Relaxed structures: Sr2GeO4

In Sr2GeO4, every Sr atom was replaced by Ca or Ba. Each began in the structure of Sr2GeO4, and the atoms and the lattice relaxed within its symmetry.

Sr2GeO4 (Ama2), relaxed in r2SCAN (VASP) (doubtful: the result may have an error that comes from the set-up or the analysis):
{"group": "Ama2", "cell": {"a": 7.925, "b": 9.356, "c": 5.889}, "sites": [["Ge", "4b", 0.25, 0.3051, 0.0046], ["O", "4b", 0.25, 0.1311, 0.891], ["O", "4b", 0.25, 0.4313, 0.7788], ["O", "8c", 0.0714, 0.3148, 0.1842], ["Sr", "4a", 0, 0, 0.9974], ["Sr", "4b", 0.25, 0.1704, 0.4948]]}

Sr2GeO4 (Ama2), relaxed in PBEsol (VASP) (doubtful: the result may have an error that comes from the set-up or the analysis):
{"group": "Ama2", "cell": {"a": 7.875, "b": 9.333, "c": 5.855}, "sites": [["Ge", "4b", 0.25, 0.3054, 0.0044], ["O", "4b", 0.25, 0.1305, 0.8896], ["O", "4b", 0.25, 0.433, 0.7779], ["O", "8c", 0.07, 0.3145, 0.1862], ["Sr", "4a", 0, 0, 0.9969], ["Sr", "4b", 0.25, 0.1706, 0.4938]]}

Ca2GeO4 (Ama2), relaxed in r2SCAN (VASP) (doubtful: the result may have an error that comes from the set-up or the analysis):
{"group": "Ama2", "cell": {"a": 7.657, "b": 8.597, "c": 5.709}, "sites": [["Ca", "4a", 0, 0, 0.0065], ["Ca", "4b", 0.25, 0.1745, 0.4942], ["Ge", "4b", 0.25, 0.2916, 0.0026], ["O", "4b", 0.25, 0.106, 0.8666], ["O", "4b", 0.25, 0.4368, 0.7832], ["O", "8c", 0.0667, 0.2886, 0.1909]]}

Ca2GeO4 (Ama2), relaxed in PBEsol (VASP) (doubtful: the result may have an error that comes from the set-up or the analysis):
{"group": "Ama2", "cell": {"a": 7.595, "b": 8.546, "c": 5.698}, "sites": [["Ca", "4a", 0, 0, 0.0119], ["Ca", "4b", 0.25, 0.1738, 0.4934], ["Ge", "4b", 0.25, 0.2888, 0.0014], ["O", "4b", 0.25, 0.1015, 0.863], ["O", "4b", 0.25, 0.4372, 0.7841], ["O", "8c", 0.0647, 0.2832, 0.1906]]}

Ca2GeO4 (Ama2), held on the lattice of Sr2GeO4, relaxed in r2SCAN (VASP) (doubtful: the result may have an error that comes from the set-up or the analysis):
{"group": "Ama2", "cell": {"a": 7.925, "b": 9.357, "c": 5.889}, "sites": [["Ca", "4a", 0, 0, 0.9624], ["Ca", "4b", 0.25, 0.172, 0.4911], ["Ge", "4b", 0.25, 0.3046, 0.0075], ["O", "4b", 0.25, 0.131, 0.8793], ["O", "4b", 0.25, 0.441, 0.7952], ["O", "8c", 0.0762, 0.3105, 0.1997]]}

Ca2GeO4 (Ama2), held on the lattice of Sr2GeO4, relaxed in PBEsol (VASP) (doubtful: the result may have an error that comes from the set-up or the analysis):
{"group": "Ama2", "cell": {"a": 7.875, "b": 9.333, "c": 5.855}, "sites": [["Ca", "4a", 0, 0, 0.9598], ["Ca", "4b", 0.25, 0.1716, 0.4894], ["Ge", "4b", 0.25, 0.3052, 0.0075], ["O", "4b", 0.25, 0.1308, 0.8776], ["O", "4b", 0.25, 0.4435, 0.7958], ["O", "8c", 0.0753, 0.3105, 0.2025]]}
